Relaxed structures: RhCo

Films of RhCo with (001) faces were cut to different thicknesses. Each has the bulk's composition, and bare surfaces. Indices refer to the conventional cell of the ordered crystal (P2/m). On the cubic axes of the simpler crystal in which Co and Rh aren't told apart, (001) is of the type {111}. The in-plane lattice was held at the bulk's, and all atoms relaxed.

The (001) surface of RhCo (P2/m), 6.3 Å film, spin-polarized, relaxed in PBEsol (VASP):
6
Lattice="4.4119 0 0 0 2.6119 0 0 0 17.281" pbc="T T F"
Rh 3.643 1.306 6.523
Co 1.47 0 6.662
Rh 4.341 0 8.64
Co 2.135 1.306 8.64
Co 2.8 0 10.619
Rh 0.628 1.306 10.758

The (001) surface of RhCo (P2/m), 12.6 Å film, spin-polarized, relaxed in PBEsol (VASP):
12
Lattice="4.4119 0 0 0 2.6119 0 0 0 23.5874" pbc="T T F"
Rh 3.639 1.306 6.507
Co 1.474 0 6.655
Rh 4.35 0 8.642
Co 2.152 1.306 8.608
Co 2.8 0 10.687
Rh 0.655 1.306 10.774
Rh 3.474 1.306 12.813
Co 1.329 0 12.9
Rh 4.191 0 14.945
Co 1.977 1.306 14.98
Co 2.655 0 16.933
Rh 0.49 1.306 17.08

The (001) surface of RhCo (P2/m), 18.9 Å film, spin-polarized, relaxed in PBEsol (VASP):
18
Lattice="4.4119 0 0 0 2.6119 0 0 0 29.8938" pbc="T T F"
Rh 3.626 1.306 6.503
Co 1.462 0 6.651
Rh 4.339 0 8.639
Co 2.143 1.306 8.6
Co 2.795 0 10.693
Rh 0.649 1.306 10.771
Rh 3.465 1.306 12.805
Co 1.321 0 12.899
Rh 4.2 0 14.947
Co 1.994 1.306 14.947
Co 2.666 0 16.995
Rh 0.523 1.306 17.088
Rh 3.338 1.306 19.123
Co 1.193 0 19.201
Rh 4.06 0 21.255
Co 1.844 1.306 21.293
Co 2.525 0 23.243
Rh 0.362 1.306 23.391
